Relaxed structures: Rh3Ni4

The outermost plane of Rh on both faces of a (001) film of Rh3Ni4 was replaced by Co, Ru or Ir. The film has 7 atoms in its cell. They relaxed, at the in-plane lattice that an earlier step gave it.

A (001) film of Rh3Ni4, about 12 Å thick ({100} on the underlying cubic axes), spin-polarized, relaxed in PBEsol (our DFT code):
7
Lattice="2.6067 0 0 0 2.6067 0 0 0 23.3453" pbc="T T F"
Rh 0 0 6.533
Ni 1.303 1.303 8.254
Ni 0 0 9.9
Rh 1.303 1.303 11.673
Ni 0 0 13.445
Ni 1.303 1.303 15.092
Rh 0 0 16.813

A (001) film of Rh3Ni4, about 12 Å thick ({100} on the underlying cubic axes), spin-polarized, relaxed in r2SCAN (VASP) (doubtful):
7
Lattice="2.6067 0 0 0 2.6067 0 0 0 23.3453" pbc="T T F"
Rh 0 0 6.455
Ni 1.303 1.303 8.198
Ni 0 0 9.869
Rh 1.303 1.303 11.673
Ni 0 0 13.476
Ni 1.303 1.303 15.147
Rh 0 0 16.89

A (001) film of Rh3Ni4, about 12 Å thick ({100} on the underlying cubic axes), with Co for the outermost Rh, spin-polarized, relaxed in PBEsol (our DFT code):
7
Lattice="2.6067 0 0 0 2.6067 0 0 0 23.2803" pbc="T T F"
Co 0 0 6.705
Ni 1.303 1.303 8.199
Ni 0 0 9.877
Rh 1.303 1.303 11.64
Ni 0 0 13.404
Ni 1.303 1.303 15.081
Co 0 0 16.575

A (001) film of Rh3Ni4, about 12 Å thick ({100} on the underlying cubic axes), with Co for the outermost Rh, spin-polarized, relaxed in r2SCAN (VASP):
7
Lattice="2.6067 0 0 0 2.6067 0 0 0 23.2803" pbc="T T F"
Co 0 0 6.599
Ni 1.303 1.303 8.152
Ni 0 0 9.842
Rh 1.303 1.303 11.64
Ni 0 0 13.438
Ni 1.303 1.303 15.129
Co 0 0 16.681

A (001) film of Rh3Ni4, about 12 Å thick ({100} on the underlying cubic axes), with Ru for the outermost Rh, spin-polarized, relaxed in PBEsol (our DFT code):
7
Lattice="2.6067 0 0 0 2.6067 0 0 0 23.2803" pbc="T T F"
Ru 0 0 6.538
Ni 1.303 1.303 8.219
Ni 0 0 9.881
Rh 1.303 1.303 11.64
Ni 0 0 13.4
Ni 1.303 1.303 15.061
Ru 0 0 16.743

A (001) film of Rh3Ni4, about 12 Å thick ({100} on the underlying cubic axes), with Ru for the outermost Rh, spin-polarized, relaxed in r2SCAN (VASP) (doubtful):
7
Lattice="2.6067 0 0 0 2.6067 0 0 0 23.2803" pbc="T T F"
Ru 0 0 6.442
Ni 1.303 1.303 8.161
Ni 0 0 9.842
Rh 1.303 1.303 11.64
Ni 0 0 13.439
Ni 1.303 1.303 15.119
Ru 0 0 16.839

A (001) film of Rh3Ni4, about 12 Å thick ({100} on the underlying cubic axes), with Ir for the outermost Rh, spin-polarized, relaxed in PBEsol (our DFT code):
7
Lattice="2.6067 0 0 0 2.6067 0 0 0 23.2803" pbc="T T F"
Ir 0 0 6.502
Ni 1.303 1.303 8.221
Ni 0 0 9.877
Rh 1.303 1.303 11.64
Ni 0 0 13.403
Ni 1.303 1.303 15.059
Ir 0 0 16.778

A (001) film of Rh3Ni4, about 12 Å thick ({100} on the underlying cubic axes), with Ir for the outermost Rh, spin-polarized, relaxed in r2SCAN (VASP) (doubtful):
7
Lattice="2.6067 0 0 0 2.6067 0 0 0 23.2803" pbc="T T F"
Ir 0 0 6.386
Ni 1.303 1.303 8.145
Ni 0 0 9.836
Rh 1.303 1.303 11.64
Ni 0 0 13.444
Ni 1.303 1.303 15.135
Ir 0 0 16.894
